YCuC2 (Amm2)

This crystal was built from YRhC2 (Amm2) by replacing Rh by Cu.

r2SCAN: meta-GGA DFT (our DFT code), gave the structure
PBEsol: plane-wave DFT (our DFT code), relaxed for itself

Computing times, on virtual CPUs of a shared AMD EPYC server
Method | k-points | One run
r2SCAN (our DFT code) | 11×10×10 | 38 s on 1 CPU
PBEsol (our DFT code) | 11×10×10 | 30 s on 1 CPU
SCAN (GPAW) | 11×10×10 | not given
SCAN+rVV10 (VASP) | 11×10×10 | not given
HSE06 (our DFT code) | 9×8×8 | 1.8 min on 2 CPUs
HISS (our DFT code) | 9×8×8 | 1.7 min on 2 CPUs
One run is the wall time to compute the 4-atom cell from scratch, at fixed geometry with those k-points, plus any analysis of its bands, orbitals and charges, which differs between methods.

The formation energy's elemental references include diamond-cubic C. The plasma energy is the unscreened one, from the bands' slopes on the Fermi surface, which was sampled on a fine grid of its own, and not on the k-mesh. It is not the plasmon's energy, which is shifted by transitions between bands. Among metals that have been measured, Drude fits to optical data mostly come within 10% of such values for simple and noble metals. They are up to about 40% lower for transition metals and their compounds, and lower still for strongly correlated ones. The mean over directions is a root mean square. The resistivity is only the part that phonons cause in a perfect, ordered crystal, by the Boltzmann equation with harmonic phonons and no thermal expansion. In tests, half of 74 compounds measured 1.1 to 2 times r2SCAN's value, or 1.2 to 2.1 times PBEsol's, in part from their defects. A quarter measured more, carbides often several times as much, and a few about a third less than was computed. The mean over directions is the inverse of the mean conductivity, and is near a polycrystal's value.

The crystal is orthorhombic (Amm2). Its primitive cell in extended XYZ format, in Å:
4
Lattice="3.5681 0 0 0 2.2529 3.1198 0 -2.2529 3.1198" pbc="T T T"
C 1.784 -0.682 1.937
C 1.784 0.682 1.937
Y 0 0 0.029
Cu 1.784 0 3.875

Formation energy (eV/atom): r2SCAN gives −0.176, PBEsol gives −0.090
Volume per atom (Å³): r2SCAN gives 12.54, PBEsol gives 12.19
Resistivity from phonons at 300 K (mean over directions), in μΩ cm: PBEsol gives 34.5
Drude plasma energy (mean over directions), in eV: r2SCAN gives 3.90, PBEsol gives 3.96

It has no band gap in r2SCAN, and the states at the Fermi level are mainly Y d and C p. It has none in HSE06 or HISS either. RPA@r2SCAN in the program VASP has no result, as it didn't converge within the allowed steps.

At 0 K, PBEsol finds no imaginary vibration in a supercell of 256 atoms.